Relaxed structures: SnSi5C6

The amount of N in SnSi5C6 was varied, by putting it in place of one C atom (site 3 of 6) in cells of 36 and 12 atoms. In each cell the atoms and the lattice relaxed.

N substituting for C (site 3 of 6) in SnSi5C6 (P3m1), 5.56% N, relaxed in PBEsol (VASP):
{"group": "P31m", "cell": {"a": 5.466, "c": 15.526}, "sites": [["C", "1a", 0, 0, 0.0252], ["C", "2b", "1/3", "2/3", 0.0245], ["C", "2b", "1/3", "2/3", 0.7054], ["C", "3c", 0, 0.3316, 0.8639], ["C", "3c", 0, 0.3336, 0.3843], ["C", "3c", 0, 0.6664, 0.2262], ["C", "3c", 0, 0.6689, 0.5458], ["N", "1a", 0, 0, 0.7055], ["Si", "1a", 0, 0, 0.8263], ["Si", "2b", "1/3", "2/3", 0.8261], ["Si", "3c", 0, 0.3324, 0.9867], ["Si", "3c", 0, 0.3336, 0.5061], ["Si", "3c", 0, 0.662, 0.6656], ["Si", "3c", 0, 0.6666, 0.3449], ["Sn", "1a", 0, 0, 0.1665], ["Sn", "2b", "1/3", "2/3", 0.1662]]}

N substituting for C (site 3 of 6) in SnSi5C6 (P3m1), 16.7% N, relaxed in PBEsol (VASP):
12
Lattice="1.5839 -2.7434 0 -3.1678 0 0 0 0 -15.3428" pbc="T T T"
C -1.584 -0.914 -15.003
Sn -1.584 -0.914 -12.801
C 0 -1.829 -11.874
Si 0 -1.829 -10.034
C 0 0 -9.419
Si 0 0 -7.53
C 0 -1.829 -6.918
Si 0 -1.829 -5.075
N -1.584 -0.914 -4.536
Si -1.584 -0.914 -2.698
C 0 0 -2.157
Si 0 0 -0.235
